Relaxed structures: CaMn2As2

Biaxial strain was applied to CaMn2As2 in the (0001) plane. Positive strain is tensile. Indices refer to the conventional cell of the ordered crystal (P-3m1). The atoms and the rest of the lattice relaxed, so that the only stress is the imposed one.

CaMn2As2 (P-3m1), spin-polarized, relaxed in PBE (VASP):
{"group": "P-3m1", "cell": {"a": 4.159, "c": 6.963}, "sites": [["As", "2d", "1/3", "2/3", 0.2635], ["Ca", "1a", 0, 0, 0], ["Mn", "2d", "1/3", "2/3", 0.614]]}

CaMn2As2 (P-3m1), -2% biaxial strain in the (0001) plane, spin-polarized, relaxed in PBE (VASP):
{"group": "P-3m1", "cell": {"a": 4.076, "c": 7.047}, "sites": [["As", "2d", "1/3", "2/3", 0.2641], ["Ca", "1a", 0, 0, 0], ["Mn", "2d", "1/3", "2/3", 0.6094]]}

CaMn2As2 (P-3m1), -1% biaxial strain in the (0001) plane, spin-polarized, relaxed in PBE (VASP):
{"group": "P-3m1", "cell": {"a": 4.117, "c": 7.003}, "sites": [["As", "2d", "1/3", "2/3", 0.2638], ["Ca", "1a", 0, 0, 0], ["Mn", "2d", "1/3", "2/3", 0.6117]]}

CaMn2As2 (P-3m1), +1% biaxial strain in the (0001) plane, spin-polarized, relaxed in PBE (VASP):
{"group": "P-3m1", "cell": {"a": 4.201, "c": 6.926}, "sites": [["As", "2d", "1/3", "2/3", 0.2632], ["Ca", "1a", 0, 0, 0], ["Mn", "2d", "1/3", "2/3", 0.616]]}

CaMn2As2 (P-3m1), +2% biaxial strain in the (0001) plane, spin-polarized, relaxed in PBE (VASP):
{"group": "P-3m1", "cell": {"a": 4.242, "c": 6.891}, "sites": [["As", "2d", "1/3", "2/3", 0.2629], ["Ca", "1a", 0, 0, 0], ["Mn", "2d", "1/3", "2/3", 0.6179]]}

CaMn2As2 (P-3m1), +2% biaxial strain in the (0001) plane, other dimensions held, spin-polarized, relaxed in PBE (VASP):
{"group": "P-3m1", "cell": {"a": 4.242, "c": 6.963}, "sites": [["As", "2d", "1/3", "2/3", 0.2638], ["Ca", "1a", 0, 0, 0], ["Mn", "2d", "1/3", "2/3", 0.6165]]}
